Orthorhombic Ba2La2Cu2S4TeSe from first principles

Ba2La2Cu2S4TeSe was modelled from BaLaCuS2Se (Cmcm) by replacing 50% of the Se by Te in an ordered pattern.

Structure relaxed by HSE06 in our DFT code. Relaxed separately: r2SCAN (our DFT code) and the machine-learned potential PET-MAD-S 1.6.

Computing times, on virtual CPUs of a shared AMD EPYC server
Method | k-points | One run
HSE06 (our DFT code) | 5×5×2 | 76 s on 4 CPUs
r2SCAN (our DFT code) | 7×7×3 | 2.6 min on 1 CPU
RS-DDH (our DFT code) | 4×4×2 | 1.8 min on 2 CPUs
PET-MAD-S 1.6 | n/a | under 1 s on 1 CPU
One run is the wall time to compute the 12-atom cell from scratch, at fixed geometry with those k-points, plus any analysis of its bands, orbitals and charges, which differs between methods. One run of RS-DDH (our DFT code) leaves out the run for its permittivity. Semilocal runs correct the energies, forces and stresses of HSE06 (our DFT code) for a coarse k-mesh, and a single run's time leaves them out.

A machine-learned potential finds that this structure, once disturbed, distorts and gains at least 15 meV per atom. Spin-orbit coupling is left out of the properties listed below, though the crystal holds Te. The formation energy's elemental references include the S8 molecule.

Method | Band gap (eV) | Formation energy (eV/atom) | Volume per atom (Å³) | Harmonic-mean electron mass (m_e)
HSE06 | 1.78 | −1.843 | 28.32 | n/a
r2SCAN | 1.31 | −1.882 | 28.28 | 0.727
PET-MAD-S 1.6 | n/a | −1.907 | 28.23 | n/a

In HSE06 the gap is nearly direct. VdW-DF2 in the program VASP disagrees on the harmonic-mean electron mass, giving 0.927 m_e. r2SCAN+D3(BJ) in the program GPAW has no result, as it didn't converge within the allowed steps.

At 0 K, HSE06 finds no imaginary vibration at the zone centre, though PBEsol in our DFT code finds it unstable against strain.

The crystal is orthorhombic (Amm2). Its primitive cell in POSCAR format:
Ba2La2Cu2S4TeSe
1.0
2.1071 -7.07 0
2.1071 7.07 0
0 0 11.4061
S Cu Te Se Ba La
4 2 1 1 2 2
Direct
0.6213 0.3787 0.5876
0.3771 0.6229 0.4194
0.3771 0.6229 0.0806
0.6213 0.3787 0.9124
0.4743 0.5257 0.25
0.5202 0.4798 0.75
0.0871 0.9129 0.25
0.9145 0.0855 0.75
0.7774 0.2226 0.25
0.2341 0.7659 0.75
0.9978 0.0022 0.9924
0.9978 0.0022 0.5076